Relaxed structures: RuRh2CoAl4

In RuRh2CoAl4, a fraction x of the Ru atoms was replaced by Pt. Every composition used one cell of 16 atoms with 2 of these sites, and the atoms and the lattice relaxed.

RuRh2CoAl4 (C2/m), relaxed in r2SCAN (VASP):
{"group": "C2/m", "cell": {"a": 7.208, "b": 4.159, "c": 7.213, "beta": 109.49}, "sites": [["Al", "4i", 0.1239, 0, 0.3716], ["Al", "4i", 0.1258, 0.5, 0.8772], ["Co", "2a", 0, 0, 0], ["Rh", "4i", 0.2476, 0.5, 0.2431], ["Ru", "2d", 0, 0.5, 0.5]]}

RuRh2CoAl4 (C2/m), relaxed in PBEsol (VASP):
{"group": "C2/m", "cell": {"a": 7.198, "b": 4.154, "c": 7.2, "beta": 109.49}, "sites": [["Al", "4i", 0.1238, 0, 0.3713], ["Al", "4i", 0.1259, 0.5, 0.8776], ["Co", "2a", 0, 0, 0], ["Rh", "4i", 0.2479, 0.5, 0.244], ["Ru", "2d", 0, 0.5, 0.5]]}

RuRh2CoAl4 (C2/m), relaxed in SG4 (VASP):
{"group": "C2/m", "cell": {"a": 7.199, "b": 4.154, "c": 7.2, "beta": 109.49}, "sites": [["Al", "4i", 0.1238, 0, 0.3714], ["Al", "4i", 0.1259, 0.5, 0.8775], ["Co", "2a", 0, 0, 0], ["Rh", "4i", 0.248, 0.5, 0.2441], ["Ru", "2d", 0, 0.5, 0.5]]}
